Relaxed structures: Hf2TiC3

In Hf2TiC3, one Ti atom in 4 was replaced by V or Mo. All runs used one cell of 24 atoms, in which the atoms and the lattice relaxed.

Hf2TiC3 (P2/m), relaxed in PBEsol:
{"group": "P2/m", "cell": {"a": 4.521, "b": 4.518, "c": 7.135, "beta": 108.44}, "sites": [["C", "1b", 0, 0.5, 0], ["C", "1d", 0.5, 0, 0], ["C", "2m", 0.1671, 0, 0.334], ["C", "2n", 0.3294, 0.5, 0.6593], ["Hf", "1a", 0, 0, 0], ["Hf", "1e", 0.5, 0.5, 0], ["Hf", "2m", 0.332, 0, 0.6639], ["Ti", "2n", 0.168, 0.5, 0.3364]]}

V substituting for Ti in Hf2TiC3 (P2/m), 1 in 4, relaxed in PBEsol:
24
Lattice="4.5112 -0.001 4.5019 -4.5112 0.001 4.5019 2.2571 -6.7501 0" pbc="T T T"
Hf 2.257 -6.747 0.005
Hf 0.006 -6.744 2.251
C 2.258 -6.731 2.251
V 2.258 -4.455 2.251
C 0.031 -4.446 2.251
Ti -0.002 -2.268 2.251
C 2.256 -2.342 2.251
Hf 2.252 -0.007 2.251
C 0.001 -6.744 4.503
Hf 2.257 -6.747 4.497
C 4.513 -6.745 4.501
C -2.255 -4.493 4.533
Hf 0.001 -4.481 4.503
C 2.257 -4.494 4.471
Hf 4.512 -4.482 4.501
Hf -2.255 -2.272 4.502
C 0.001 -2.258 4.501
Hf 2.256 -2.273 4.502
C 4.512 -2.259 4.502
C 2.256 -6.747 6.753
C -0.031 -4.452 6.753
Ti 2.256 -4.485 6.753
Ti 0.003 -2.274 6.753
C 2.256 -2.304 6.753

Mo substituting for Ti in Hf2TiC3 (P2/m), 1 in 4, relaxed in PBEsol:
24
Lattice="4.5167 0.0007 4.5108 -4.5167 -0.0007 4.5108 2.2573 -6.767 0" pbc="T T T"
C 0.017 -4.462 2.255
Mo 2.258 -4.477 2.255
Ti -0.008 -2.258 2.255
C 2.26 -2.316 2.255
C -0.001 -0.002 2.255
Hf 2.259 -0.016 2.255
C -0.001 -6.759 4.511
C 4.516 -6.758 4.511
C -2.259 -4.506 4.522
Hf -0.001 -4.494 4.511
C 2.258 -4.505 4.5
Hf 4.516 -4.493 4.51
Hf -2.259 -2.274 4.506
C 0 -2.266 4.512
Hf 2.258 -2.273 4.516
C 4.516 -2.266 4.51
Hf 0 -0.002 4.512
Hf 4.517 -0.001 4.51
C -0.019 -4.465 6.766
Ti 2.257 -4.495 6.766
Ti 0.007 -2.266 6.766
C 2.258 -2.301 6.766
C 0 -0.008 6.766
Hf 2.257 -0.004 6.766
